Relaxed structures: Rb2PdHg2Cl8

Shear strain was applied to Rb2PdHg2Cl8 between [010] and [001]. The strain is the decrease of the right angle between them, in hundredths of a radian. Only the atoms relaxed in the strained cells.

Rb2PdHg2Cl8 (C2/m), relaxed in r2SCAN (our DFT code):
{"group": "C2/m", "cell": {"a": 11.552, "b": 6.845, "c": 9.896, "beta": 109.4}, "sites": [["Cl", "4i", 0.0816, 0, 0.6914], ["Cl", "4i", 0.1534, 0.5, 0.4994], ["Cl", "8j", 0.1316, 0.2373, 0.1343], ["Hg", "4i", 0.133, 0, 0.3982], ["Pd", "2a", 0, 0, 0], ["Rb", "4i", 0.1039, 0.5, 0.831]]}

Rb2PdHg2Cl8 (C2/m), relaxed in r2SCAN+SOC (our DFT code):
{"group": "C2/m", "cell": {"a": 11.538, "b": 6.853, "c": 9.921, "beta": 109.51}, "sites": [["Cl", "4i", 0.0807, 0, 0.6915], ["Cl", "4i", 0.1537, 0.5, 0.4999], ["Cl", "8j", 0.1321, 0.2373, 0.1339], ["Hg", "4i", 0.1333, 0, 0.3973], ["Pd", "2a", 0, 0, 0], ["Rb", "4i", 0.1034, 0.5, 0.8312]]}

Rb2PdHg2Cl8 (C2/m), relaxed in mBEEF (VASP):
{"group": "C2/m", "cell": {"a": 11.606, "b": 7.039, "c": 10.381, "beta": 110.2}, "sites": [["Cl", "4i", 0.0773, 0, 0.6904], ["Cl", "4i", 0.1541, 0.5, 0.5073], ["Cl", "8j", 0.1318, 0.2319, 0.1279], ["Hg", "4i", 0.1345, 0, 0.3933], ["Pd", "2a", 0, 0, 0], ["Rb", "4i", 0.1013, 0.5, 0.8359]]}

Rb2PdHg2Cl8 (C2/m), +0.75% shear strain between [010] and [001], relaxed in r2SCAN (our DFT code):
{"group": "P-1", "cell": {"a": 6.708, "b": 6.723, "c": 9.897, "alpha": 73.17, "beta": 73.59, "gamma": 61.26}, "sites": [["Cl", "2i", 0.0855, 0.0775, 0.3088], ["Cl", "2i", 0.1069, 0.6299, 0.134], ["Cl", "2i", 0.343, 0.3504, 0.4992], ["Cl", "2i", 0.3677, 0.8952, 0.8652], ["Hg", "2i", 0.1284, 0.1377, 0.6017], ["Pd", "1a", 0, 0, 0], ["Rb", "2i", 0.3947, 0.3973, 0.8309]]}

Rb2PdHg2Cl8 (C2/m), +0.75% shear strain between [010] and [001], relaxed in PBEsol (our DFT code):
{"group": "P-1", "cell": {"a": 6.629, "b": 6.643, "c": 9.82, "alpha": 73.5, "beta": 73.92, "gamma": 61.34}, "sites": [["Cl", "2i", 0.0864, 0.0806, 0.31], ["Cl", "2i", 0.1086, 0.6318, 0.135], ["Cl", "2i", 0.3429, 0.3507, 0.5008], ["Cl", "2i", 0.3661, 0.8937, 0.8645], ["Hg", "2i", 0.1275, 0.137, 0.6021], ["Pd", "1a", 0, 0, 0], ["Rb", "2i", 0.3925, 0.3957, 0.8319]]}

Rb2PdHg2Cl8 (C2/m), +0.75% shear strain between [010] and [001], relaxed in r2SCAN+SOC (our DFT code):
{"group": "P-1", "cell": {"a": 6.703, "b": 6.717, "c": 9.921, "alpha": 73.1, "beta": 73.52, "gamma": 61.42}, "sites": [["Cl", "2i", 0.084, 0.0773, 0.3085], ["Cl", "2i", 0.1061, 0.6297, 0.1337], ["Cl", "2i", 0.3436, 0.3492, 0.4999], ["Cl", "2i", 0.3683, 0.8957, 0.8658], ["Hg", "2i", 0.1297, 0.137, 0.6026], ["Pd", "1a", 0, 0, 0], ["Rb", "2i", 0.3953, 0.3979, 0.8311]]}

Rb2PdHg2Cl8 (C2/m), +0.75% shear strain between [010] and [001], relaxed in mBEEF (VASP):
{"group": "P-1", "cell": {"a": 6.779, "b": 6.795, "c": 10.383, "alpha": 72.63, "beta": 73.06, "gamma": 62.46}, "sites": [["Cl", "2i", 0.0788, 0.0759, 0.3097], ["Cl", "2i", 0.1009, 0.6357, 0.1282], ["Cl", "2i", 0.3458, 0.346, 0.5073], ["Cl", "2i", 0.363, 0.9003, 0.8723], ["Hg", "2i", 0.1336, 0.1354, 0.6067], ["Pd", "1a", 0, 0, 0], ["Rb", "2i", 0.3972, 0.3997, 0.8359]]}

Rb2PdHg2Cl8 (C2/m), +1.5% shear strain between [010] and [001], relaxed in r2SCAN (our DFT code) (doubtful: two programs disagree under PBEsol):
{"group": "P-1", "cell": {"a": 6.701, "b": 6.73, "c": 9.897, "alpha": 72.96, "beta": 73.8, "gamma": 61.27}, "sites": [["Cl", "2i", 0.087, 0.0761, 0.3087], ["Cl", "2i", 0.1075, 0.6292, 0.1341], ["Cl", "2i", 0.3419, 0.3512, 0.4994], ["Cl", "2i", 0.3671, 0.896, 0.8655], ["Hg", "2i", 0.1267, 0.1393, 0.6019], ["Pd", "1a", 0, 0, 0], ["Rb", "2i", 0.3935, 0.3988, 0.8308]]}

Rb2PdHg2Cl8 (C2/m), +1.5% shear strain between [010] and [001], relaxed in PBEsol (our DFT code) (doubtful: two programs disagree under PBEsol):
{"group": "P-1", "cell": {"a": 6.622, "b": 6.651, "c": 9.82, "alpha": 73.29, "beta": 74.13, "gamma": 61.34}, "sites": [["Cl", "2i", 0.0896, 0.0775, 0.31], ["Cl", "2i", 0.1097, 0.6305, 0.1345], ["Cl", "2i", 0.3385, 0.3549, 0.501], ["Cl", "2i", 0.365, 0.8951, 0.8644], ["Hg", "2i", 0.1224, 0.142, 0.6022], ["Pd", "1a", 0, 0, 0], ["Rb", "2i", 0.3911, 0.3974, 0.8319]]}

Rb2PdHg2Cl8 (C2/m), +1.5% shear strain between [010] and [001], relaxed in r2SCAN+SOC (our DFT code):
{"group": "P-1", "cell": {"a": 6.696, "b": 6.725, "c": 9.921, "alpha": 72.89, "beta": 73.73, "gamma": 61.42}, "sites": [["Cl", "2i", 0.0856, 0.076, 0.3085], ["Cl", "2i", 0.1068, 0.629, 0.1339], ["Cl", "2i", 0.3424, 0.3503, 0.5], ["Cl", "2i", 0.3676, 0.8964, 0.8661], ["Hg", "2i", 0.1279, 0.1386, 0.6027], ["Pd", "1a", 0, 0, 0], ["Rb", "2i", 0.3939, 0.3994, 0.8311]]}

Rb2PdHg2Cl8 (C2/m), +1.5% shear strain between [010] and [001], relaxed in mBEEF (VASP):
{"group": "P-1", "cell": {"a": 6.771, "b": 6.802, "c": 10.383, "alpha": 72.42, "beta": 73.27, "gamma": 62.46}, "sites": [["Cl", "2i", 0.0797, 0.075, 0.3097], ["Cl", "2i", 0.1019, 0.635, 0.1283], ["Cl", "2i", 0.344, 0.3478, 0.5073], ["Cl", "2i", 0.3623, 0.9014, 0.8725], ["Hg", "2i", 0.1321, 0.1368, 0.6067], ["Pd", "1a", 0, 0, 0], ["Rb", "2i", 0.3956, 0.4015, 0.8359]]}

Rb2PdHg2Cl8 (C2/m), +2.25% shear strain between [010] and [001], relaxed in r2SCAN (our DFT code):
{"group": "P-1", "cell": {"a": 6.694, "b": 6.738, "c": 9.897, "alpha": 72.75, "beta": 74.01, "gamma": 61.27}, "sites": [["Cl", "2i", 0.0888, 0.0744, 0.3088], ["Cl", "2i", 0.1082, 0.6284, 0.1342], ["Cl", "2i", 0.3401, 0.353, 0.4996], ["Cl", "2i", 0.3664, 0.8967, 0.8657], ["Hg", "2i", 0.1243, 0.1416, 0.6019], ["Pd", "1a", 0, 0, 0], ["Rb", "2i", 0.3921, 0.4002, 0.8309]]}

Rb2PdHg2Cl8 (C2/m), +2.25% shear strain between [010] and [001], relaxed in PBEsol (our DFT code):
{"group": "P-1", "cell": {"a": 6.615, "b": 6.658, "c": 9.82, "alpha": 73.08, "beta": 74.34, "gamma": 61.34}, "sites": [["Cl", "2i", 0.0975, 0.0705, 0.3106], ["Cl", "2i", 0.112, 0.6288, 0.1334], ["Cl", "2i", 0.3313, 0.3626, 0.5015], ["Cl", "2i", 0.3625, 0.8969, 0.8625], ["Hg", "2i", 0.1126, 0.1513, 0.6018], ["Pd", "1a", 0, 0, 0], ["Rb", "2i", 0.3893, 0.3982, 0.8322]]}

Rb2PdHg2Cl8 (C2/m), +2.25% shear strain between [010] and [001], relaxed in r2SCAN+SOC (our DFT code):
{"group": "P-1", "cell": {"a": 6.688, "b": 6.732, "c": 9.921, "alpha": 72.68, "beta": 73.94, "gamma": 61.42}, "sites": [["Cl", "2i", 0.0875, 0.0742, 0.3086], ["Cl", "2i", 0.1075, 0.6282, 0.134], ["Cl", "2i", 0.3407, 0.3519, 0.5002], ["Cl", "2i", 0.3669, 0.8972, 0.8663], ["Hg", "2i", 0.1256, 0.1408, 0.6027], ["Pd", "1a", 0, 0, 0], ["Rb", "2i", 0.3926, 0.4008, 0.8311]]}

Rb2PdHg2Cl8 (C2/m), +2.25% shear strain between [010] and [001], relaxed in mBEEF (VASP):
{"group": "P-1", "cell": {"a": 6.764, "b": 6.81, "c": 10.383, "alpha": 72.21, "beta": 73.48, "gamma": 62.46}, "sites": [["Cl", "2i", 0.08, 0.0748, 0.3097], ["Cl", "2i", 0.1027, 0.6345, 0.1287], ["Cl", "2i", 0.3435, 0.3483, 0.5074], ["Cl", "2i", 0.3618, 0.9022, 0.8729], ["Hg", "2i", 0.1316, 0.1373, 0.6068], ["Pd", "1a", 0, 0, 0], ["Rb", "2i", 0.394, 0.4031, 0.8359]]}
